Relaxed structures: PdPtSn

One point defect at a time was put into PdPtSn: Sn vacancy (next to 3 Pd and 6 Pt); Pt-on-Sn antisite (next to 6 Pd and 3 Pt); C interstitial. The perfect cell has 27 atoms. Its lattice was held, and the atoms relaxed.

PdPtSn (P31m), relaxed in r2SCAN:
{"group": "P31m", "cell": {"a": 7.318, "c": 3.365}, "sites": [["Pd", "3c", 0, 0.6223, 0.0003], ["Pt", "3c", 0, 0.2879, 0.4995], ["Sn", "1a", 0, 0, 0.9995], ["Sn", "2b", "1/3", "2/3", 0.5006]]}

PdPtSn (P31m), relaxed in PBEsol:
{"group": "P31m", "cell": {"a": 7.399, "c": 3.201}, "sites": [["Pd", "3c", 0, 0.372, 0.9999], ["Pt", "3c", 0, 0.7062, 0.5003], ["Sn", "1a", 0, 0, 0.0003], ["Sn", "2b", "1/3", "2/3", 0.4996]]}

A neutral Sn vacancy (next to 3 Pd and 6 Pt) in PdPtSn (P31m), 27-atom cell, relaxed in r2SCAN:
{"group": "R3m", "cell": {"a": 12.675, "c": 10.095}, "sites": [["Pd", "9b", 0.2052, 0.4104, 0.3466], ["Pd", "9b", 0.2054, 0.4109, 0.6499], ["Pd", "9b", 0.2112, 0.4224, 0.002], ["Pt", "9b", 0.0805, 0.1611, 0.121], ["Pt", "9b", 0.0902, 0.1803, 0.5165], ["Pt", "9b", 0.1014, 0.2027, 0.8484], ["Sn", "3a", 0, 0, 0.3276], ["Sn", "3a", 0, 0, 0.7038], ["Sn", "18c", 0.0051, 0.3482, 0.834]]}

A neutral Sn vacancy (next to 3 Pd and 6 Pt) in PdPtSn (P31m), 27-atom cell, relaxed in PBEsol:
{"group": "R3m", "cell": {"a": 12.815, "c": 9.603}, "sites": [["Pd", "9b", 0.2055, 0.411, 0.344], ["Pd", "9b", 0.2099, 0.4198, 0.6476], ["Pd", "9b", 0.2127, 0.4253, 0.0017], ["Pt", "9b", 0.0804, 0.1607, 0.1245], ["Pt", "9b", 0.0944, 0.1887, 0.5232], ["Pt", "9b", 0.1043, 0.2085, 0.8395], ["Sn", "3a", 0, 0, 0.3393], ["Sn", "3a", 0, 0, 0.7073], ["Sn", "18c", 0.0064, 0.3496, 0.8322]]}

A neutral Pt-on-Sn antisite (next to 6 Pd and 3 Pt) in PdPtSn (P31m), 27-atom cell, relaxed in r2SCAN:
{"group": "R3", "cell": {"a": 12.675, "c": 10.095}, "sites": [["Pd", "9b", 0.1697, 0.0618, 0.0066], ["Pd", "9b", 0.1914, 0.4374, 0.0039], ["Pd", "9b", 0.2121, 0.091, 0.6598], ["Pt", "3a", 0, 0, 0.5001], ["Pt", "9b", 0.0887, 0.8501, 0.4845], ["Pt", "9b", 0.0932, 0.8575, 0.1879], ["Pt", "9b", 0.0941, 0.5631, 0.4777], ["Sn", "3a", 0, 0, 0.2262], ["Sn", "3a", 0, 0, 0.7972], ["Sn", "9b", 0.0029, 0.3431, 0.1788], ["Sn", "9b", 0.0229, 0.668, 0.6597]]}

A neutral Pt-on-Sn antisite (next to 6 Pd and 3 Pt) in PdPtSn (P31m), 27-atom cell, relaxed in PBEsol:
{"group": "R3", "cell": {"a": 12.815, "c": 9.603}, "sites": [["Pd", "9b", 0.1841, 0.0694, 0.6691], ["Pd", "9b", 0.1982, 0.4424, 0.6726], ["Pd", "9b", 0.2125, 0.4527, 0.9946], ["Pt", "3a", 0, 0, 0.1701], ["Pt", "9b", 0.0938, 0.8569, 0.1584], ["Pt", "9b", 0.0953, 0.5628, 0.1405], ["Pt", "9b", 0.0956, 0.8621, 0.8542], ["Sn", "3a", 0, 0, 0.4706], ["Sn", "3a", 0, 0, 0.88], ["Sn", "9b", 0.0014, 0.3388, 0.8432], ["Sn", "9b", 0.0025, 0.686, 0.6605]]}

A neutral C interstitial in PdPtSn (P31m), 27-atom cell, relaxed in r2SCAN:
28
Lattice="3.6591 -6.3377 -3.3649 -7.3181 0 -3.3649 3.6591 6.3377 -3.3649" pbc="T T T"
Pd -1.38 -2.456 -6.717
Pd 2.649 -0.165 -6.697
Sn -0.111 -0.092 -6.743
C 2.288 1.948 -6.688
Pd -1.287 2.384 -6.726
Sn 0.13 -4.218 -5.158
Pt 5.194 -0.072 -5.185
Sn -3.694 -2.079 -5.106
Pt 1.079 1.865 -5.056
Sn -3.659 2.105 -5.072
Pt -2.649 4.491 -5.087
Pt -2.551 -4.491 -4.994
Sn 3.633 -2.143 -5.005
Pt -2.139 0.018 -5.029
Sn -0.044 4.257 -5.032
Pt 1.005 -1.803 -4.92
Sn 3.816 2.115 -4.947
Pd -1.513 -2.276 -3.352
Sn -7.253 0.004 -3.379
Pd 2.754 0.042 -3.413
Pd -1.322 2.46 -3.39
Pd 2.333 3.908 -3.407
Pd 2.367 -3.963 -3.338
Pd -4.534 0.016 -3.344
Sn -0.065 0.079 -3.346
Pt 1.042 -1.783 -1.779
Pt 1.081 1.834 -1.706
Pt -2.118 -0.018 -1.566

A neutral C interstitial in PdPtSn (P31m), 27-atom cell, relaxed in PBEsol:
28
Lattice="3.6993 -6.4074 -3.2012 -7.3986 0 -3.2012 3.6993 6.4074 -3.2012" pbc="T T T"
Pd -1.378 -2.408 -6.405
Sn -0.089 -0.057 -6.412
Pd 2.66 -0.045 -6.393
C 2.17 1.993 -6.407
Pd -1.253 2.369 -6.383
Pt -2.587 -4.496 -4.897
Sn 0.13 -4.252 -4.909
Pt 5.204 -0.062 -4.907
Sn 3.682 -2.17 -4.786
Sn -3.719 -2.089 -4.832
Sn -3.703 2.127 -4.804
Sn -0.037 4.313 -4.782
Pt -2.637 4.5 -4.817
Pt 1.072 -1.856 -4.731
Pt -2.184 0.019 -4.747
Pt 1.127 1.927 -4.714
Sn 3.857 2.134 -4.682
Pd 2.346 -4.047 -3.191
Pd -1.439 -2.334 -3.187
Pd -4.648 0.013 -3.186
Sn -0.018 0.031 -3.178
Pd 2.771 0.02 -3.222
Pd -1.317 2.416 -3.23
Pd 2.358 3.995 -3.213
Sn 3.716 6.366 -3.222
Pt 1.096 -1.87 -1.662
Pt -2.185 -0.014 -1.553
Pt 1.099 1.877 -1.591
